Relaxed structures: GaAlN2

Films of GaAlN2 with (11-20) faces were cut to different thicknesses. Each has the bulk's composition, and bare surfaces. The in-plane lattice was held at the bulk's, and all atoms relaxed.

The (11-20) surface of GaAlN2 (P3m1), 4.8 Å film, relaxed in PBE (Quantum ESPRESSO):
12
Lattice="5.1427 0 0 0 5.4926 0 0 0 16.1716" pbc="T T F"
N 1.875 2.715 6.45
N 4.51 4.588 6.532
Ga 2.669 4.401 6.638
Al 0.096 2.93 6.688
Al 5.103 0.025 8.086
Ga 2.54 1.821 8.086
N 4.535 1.842 8.086
N 1.874 5.492 8.086
Al 0.096 2.93 9.483
Ga 2.669 4.401 9.533
N 4.51 4.588 9.64
N 1.875 2.715 9.721

The (11-20) surface of GaAlN2 (P3m1), 6.3 Å film, relaxed in PBE (Quantum ESPRESSO):
16
Lattice="5.1427 0 0 0 5.4926 0 0 0 17.7574" pbc="T T F"
N 1.876 2.727 6.447
N 4.508 4.568 6.559
Al 0.108 2.929 6.74
Ga 2.672 4.401 6.687
Al 5.123 0.029 8.034
Ga 2.565 1.816 8.001
N 4.545 1.84 8.083
N 1.886 5.491 8.077
N 1.886 2.745 9.68
Al 5.123 2.775 9.724
N 4.545 4.587 9.674
Ga 2.565 4.562 9.756
Al 0.108 0.183 11.017
Ga 2.672 1.655 11.071
N 4.508 1.822 11.198
N 1.876 5.473 11.311

The (11-20) surface of GaAlN2 (P3m1), 7.9 Å film, relaxed in PBE (Quantum ESPRESSO):
20
Lattice="5.1427 0 0 0 5.4926 0 0 0 19.3432" pbc="T T F"
N 1.879 2.722 6.442
N 4.512 4.567 6.562
Al 0.111 2.925 6.734
Ga 2.676 4.397 6.664
Ga 2.563 1.825 8.021
N 1.888 0.004 8.058
Al 5.123 0.019 8.055
N 4.547 1.833 8.086
N 1.907 2.733 9.672
Al 5.133 2.765 9.672
Ga 2.575 4.577 9.672
N 4.562 4.603 9.672
N 1.888 0.004 11.285
Al 5.123 0.019 11.288
Ga 2.563 1.825 11.322
N 4.547 1.833 11.257
Al 0.111 2.925 12.61
Ga 2.676 4.397 12.679
N 4.512 4.567 12.781
N 1.879 2.722 12.901

The (11-20) surface of GaAlN2 (P3m1), 9.5 Å film, relaxed in PBE (Quantum ESPRESSO):
24
Lattice="5.1427 0 0 0 5.4926 0 0 0 20.929" pbc="T T F"
N 1.88 2.721 6.438
N 4.513 4.563 6.569
Al 0.113 2.922 6.738
Ga 2.676 4.397 6.666
Ga 2.569 1.821 8.008
N 1.89 0.003 8.058
Al 5.127 0.019 8.056
N 4.55 1.832 8.091
N 1.905 2.742 9.655
Al 5.136 2.761 9.69
Ga 2.575 4.581 9.685
N 4.56 4.593 9.676
Al 5.136 0.015 11.239
Ga 2.575 1.835 11.244
N 4.56 1.847 11.253
N 1.905 5.489 11.274
N 4.55 4.578 12.838
N 1.89 2.75 12.871
Al 5.127 2.765 12.873
Ga 2.569 4.567 12.921
Al 0.113 0.176 14.191
Ga 2.676 1.651 14.263
N 4.513 1.817 14.36
N 1.88 5.468 14.491
